Relaxed structures: FeCo2PtNi4

In FeCo2PtNi4, every Co atom was replaced by Mn or Pd. Each began in the structure of FeCo2PtNi4, and the atoms and the lattice relaxed within its symmetry.

FeCo2PtNi4 (Pmmm), spin-polarized, relaxed in HISS:
{"group": "Pmmm", "cell": {"a": 3.654, "b": 3.678, "c": 7.381}, "sites": [["Co", "2r", 0, 0.5, 0.2582], ["Fe", "1c", 0, 0, 0.5], ["Ni", "1f", 0.5, 0.5, 0], ["Ni", "1h", 0.5, 0.5, 0.5], ["Ni", "2s", 0.5, 0, 0.2528], ["Pt", "1a", 0, 0, 0]]}

FeCo2PtNi4 (Pmmm), spin-polarized, relaxed in HSE06:
{"group": "Pmmm", "cell": {"a": 3.621, "b": 3.681, "c": 7.29}, "sites": [["Co", "2s", 0.5, 0, 0.26], ["Fe", "1c", 0, 0, 0.5], ["Ni", "1f", 0.5, 0.5, 0], ["Ni", "1h", 0.5, 0.5, 0.5], ["Ni", "2r", 0, 0.5, 0.2532], ["Pt", "1a", 0, 0, 0]]}

FeMn2PtNi4 (Pmmm), spin-polarized, not the ground state, relaxed in PBEsol (doubtful: it relaxed to a cell whose proportions differ from the given one's by over 8%):
{"group": "Pmmm", "cell": {"a": 3.58, "b": 3.582, "c": 7.161}, "sites": [["Fe", "1c", 0, 0, 0.5], ["Mn", "2r", 0, 0.5, 0.259], ["Ni", "1f", 0.5, 0.5, 0], ["Ni", "1h", 0.5, 0.5, 0.5], ["Ni", "2s", 0.5, 0, 0.2579], ["Pt", "1a", 0, 0, 0]]}

FeMn2PtNi4 (Pmmm), spin-polarized, not the ground state, relaxed in HISS:
{"group": "Pmmm", "cell": {"a": 3.442, "b": 3.947, "c": 7.82}, "sites": [["Fe", "1c", 0, 0, 0.5], ["Mn", "2r", 0, 0.5, 0.2508], ["Ni", "1f", 0.5, 0.5, 0], ["Ni", "1h", 0.5, 0.5, 0.5], ["Ni", "2s", 0.5, 0, 0.2543], ["Pt", "1a", 0, 0, 0]]}

FeMn2PtNi4 (Pmmm), spin-polarized, not the ground state, relaxed in HSE06 (doubtful: it relaxed to a cell whose proportions differ from the given one's by over 8%):
{"group": "Pmmm", "cell": {"a": 3.331, "b": 3.962, "c": 7.738}, "sites": [["Fe", "1c", 0, 0, 0.5], ["Mn", "2r", 0, 0.5, 0.2456], ["Ni", "1f", 0.5, 0.5, 0], ["Ni", "1h", 0.5, 0.5, 0.5], ["Ni", "2s", 0.5, 0, 0.2608], ["Pt", "1a", 0, 0, 0]]}

FePd2PtNi4 (Pmmm), spin-polarized, relaxed in HISS:
{"group": "Pmmm", "cell": {"a": 3.732, "b": 3.886, "c": 7.469}, "sites": [["Fe", "1c", 0, 0, 0.5], ["Ni", "1f", 0.5, 0.5, 0], ["Ni", "1h", 0.5, 0.5, 0.5], ["Ni", "2s", 0.5, 0, 0.2506], ["Pd", "2r", 0, 0.5, 0.2582], ["Pt", "1a", 0, 0, 0]]}

FePd2PtNi4 (Pmmm), spin-polarized, relaxed in HSE06:
{"group": "Pmmm", "cell": {"a": 3.716, "b": 3.829, "c": 7.435}, "sites": [["Fe", "1c", 0, 0, 0.5], ["Ni", "1f", 0.5, 0.5, 0], ["Ni", "1h", 0.5, 0.5, 0.5], ["Ni", "2s", 0.5, 0, 0.2553], ["Pd", "2r", 0, 0.5, 0.2594], ["Pt", "1a", 0, 0, 0]]}

FePd2PtNi4 (Pmmm), held on the lattice of FeCo2PtNi4, spin-polarized, relaxed in r2SCAN:
{"group": "Pmmm", "cell": {"a": 3.591, "b": 3.651, "c": 6.991}, "sites": [["Fe", "1c", 0, 0, 0.5], ["Ni", "1f", 0.5, 0.5, 0], ["Ni", "1h", 0.5, 0.5, 0.5], ["Ni", "2r", 0, 0.5, 0.2603], ["Pd", "2s", 0.5, 0, 0.263], ["Pt", "1a", 0, 0, 0]]}

FePd2PtNi4 (Pmmm), held on the lattice of FeCo2PtNi4, spin-polarized, relaxed in PBEsol:
{"group": "Pmmm", "cell": {"a": 3.535, "b": 3.598, "c": 7.014}, "sites": [["Fe", "1c", 0, 0, 0.5], ["Ni", "1f", 0.5, 0.5, 0], ["Ni", "1h", 0.5, 0.5, 0.5], ["Ni", "2r", 0, 0.5, 0.2612], ["Pd", "2s", 0.5, 0, 0.2626], ["Pt", "1a", 0, 0, 0]]}

FePd2PtNi4 (Pmmm), held on the lattice of FeCo2PtNi4, spin-polarized, relaxed in HISS:
{"group": "Pmmm", "cell": {"a": 3.655, "b": 3.676, "c": 7.381}, "sites": [["Fe", "1c", 0, 0, 0.5], ["Ni", "1f", 0.5, 0.5, 0], ["Ni", "1h", 0.5, 0.5, 0.5], ["Ni", "2s", 0.5, 0, 0.2532], ["Pd", "2r", 0, 0.5, 0.2598], ["Pt", "1a", 0, 0, 0]]}

FePd2PtNi4 (Pmmm), held on the lattice of FeCo2PtNi4, spin-polarized, relaxed in HSE06:
{"group": "Pmmm", "cell": {"a": 3.621, "b": 3.682, "c": 7.291}, "sites": [["Fe", "1c", 0, 0, 0.5], ["Ni", "1f", 0.5, 0.5, 0], ["Ni", "1h", 0.5, 0.5, 0.5], ["Ni", "2r", 0, 0.5, 0.2562], ["Pd", "2s", 0.5, 0, 0.2606], ["Pt", "1a", 0, 0, 0]]}
